Relaxed structures: Mg2SnGeO6

In Mg2SnGeO6, one Sn atom in 4 was replaced by B, In or Sb. All runs used one cell of 40 atoms, in which the atoms and the lattice relaxed.

B substituting for Sn in Mg2SnGeO6 (R3), 1 in 4, spin-polarized, relaxed in PBE (VASP):
{"group": "R3", "cell": {"a": 10.341, "c": 14.161}, "sites": [["B", "3a", 0, 0, 0.5214], ["Ge", "3a", 0, 0, 0.3679], ["Ge", "9b", 0.1663, 0.3335, 0.7369], ["Mg", "3a", 0, 0, 0.1075], ["Mg", "3a", 0, 0, 0.89], ["Mg", "9b", 0.1634, 0.3355, 0.4419], ["Mg", "9b", 0.1759, 0.3522, 0.2328], ["O", "9b", 0.0067, 0.8705, 0.5035], ["O", "9b", 0.0139, 0.671, 0.3393], ["O", "9b", 0.014, 0.1711, 0.335], ["O", "9b", 0.0218, 0.8364, 0.83], ["O", "9b", 0.0242, 0.3402, 0.8354], ["O", "9b", 0.1351, 0.4673, 0.3408], ["O", "9b", 0.1582, 0.6831, 0.8335], ["O", "9b", 0.1601, 0.0133, 0.0043], ["Sn", "9b", 0.0071, 0.5048, 0.6043]]}

In substituting for Sn in Mg2SnGeO6 (R3), 1 in 4, spin-polarized, relaxed in PBE (VASP):
{"group": "R3", "cell": {"a": 10.376, "c": 13.952}, "sites": [["Ge", "3a", 0, 0, 0.4045], ["Ge", "9b", 0.1658, 0.3344, 0.7361], ["In", "3a", 0, 0, 0.6138], ["Mg", "3a", 0, 0, 0.1065], ["Mg", "3a", 0, 0, 0.8921], ["Mg", "9b", 0.1657, 0.3344, 0.4384], ["Mg", "9b", 0.1676, 0.3359, 0.2253], ["O", "9b", 0.0152, 0.1673, 0.3347], ["O", "9b", 0.0165, 0.6675, 0.3342], ["O", "9b", 0.024, 0.8374, 0.8287], ["O", "9b", 0.0248, 0.3381, 0.8306], ["O", "9b", 0.1442, 0.4756, 0.3361], ["O", "9b", 0.1481, 0.1437, 0.4919], ["O", "9b", 0.162, 0.6865, 0.8293], ["O", "9b", 0.1621, 0.0123, 0.0024], ["Sn", "9b", 0.1667, 0.8331, 0.94]]}

Sb substituting for Sn in Mg2SnGeO6 (R3), 1 in 4, spin-polarized, relaxed in PBE (VASP):
{"group": "R3", "cell": {"a": 10.401, "c": 13.902}, "sites": [["Ge", "3a", 0, 0, 0.4019], ["Ge", "9b", 0.1673, 0.3356, 0.7364], ["Mg", "3a", 0, 0, 0.1058], ["Mg", "3a", 0, 0, 0.89], ["Mg", "9b", 0.0015, 0.5005, 0.8912], ["Mg", "9b", 0.1659, 0.3336, 0.4395], ["O", "9b", 0.0152, 0.1673, 0.336], ["O", "9b", 0.0157, 0.6685, 0.3352], ["O", "9b", 0.0245, 0.8373, 0.8281], ["O", "9b", 0.0249, 0.3378, 0.8298], ["O", "9b", 0.142, 0.4735, 0.3332], ["O", "9b", 0.145, 0.1416, 0.4974], ["O", "9b", 0.162, 0.0131, 0.0018], ["O", "9b", 0.1634, 0.6872, 0.8296], ["Sb", "3a", 0, 0, 0.6079], ["Sn", "9b", 0.0008, 0.5002, 0.6068]]}
